Hf3Nb3Pt2 (Pmm2)

This crystal was modelled from Ta3Nb3Pt2 (Pmm2) by replacing Ta by Hf.

Our DFT code relaxed the cell in r2SCAN, with our DFT code's soft PAW datasets, plane waves to 500 eV, Gaussian smearing of 0.1 eV. That geometry also served for AM05 (VASP). A copy was also relaxed with PBEsol (our DFT code) and the machine-learned potential PET-OMat-S.

Computing times, on virtual CPUs of a shared AMD EPYC server
Method | k-points | One run
r2SCAN (our DFT code) | 8×8×8 | 3.2 min on 1 CPU
PBEsol (our DFT code) | 8×8×8 | 2 min on 1 CPU
AM05 (VASP) | 8×8×8 | not given
r2SCAN+SOC (our DFT code) | 8×8×8 | 1.9 min on 4 CPUs
PET-OMat-S | n/a | 1 s on 1 CPU
One run is the wall time to compute the 8-atom cell from scratch, at fixed geometry with those k-points, plus any analysis of its bands, orbitals and charges, which differs between methods.

The density of states is a broadened average over interpolated bands, and can be 20% or more from the value at the Fermi level itself.

Property | r2SCAN | PBEsol | PET-OMat-S | AM05
Formation energy (eV/atom) | −0.553 | −0.521 | −0.478 | n/a
Volume per atom (Å³) | 18.29 | 17.88 | 18.60 | n/a
Bulk modulus (GPa) | 185 | 191 | 168 | n/a
Density of states at E_F (states/eV per atom) | 0.59 | 0.65 | n/a | 0.67
Shear modulus (GPa) | 89 | 89 | 69 | n/a
Debye temperature from elasticity (K) | 323 | 321 | 284 | n/a
Highest phonon at Γ (cm⁻¹) | n/a | 283 | 270 | n/a

It has no band gap in r2SCAN, and the states at the Fermi level are mainly Nb d and Hf d.

At 0 K, PBEsol finds no imaginary vibration at the zone centre.

The crystal is orthorhombic (Pmm2). Its primitive cell in extended XYZ format, in Å:
8
Lattice="5.2141 0 0 0 5.3311 0 0 0 5.2642" pbc="T T T"
Nb 0 0 2.631
Nb 1.301 2.666 3.933
Nb 3.913 2.666 3.933
Hf 0 0 5.242
Hf 2.607 1.34 1.319
Hf 2.607 3.991 1.319
Pt 0 2.666 1.297
Pt 2.607 0 3.95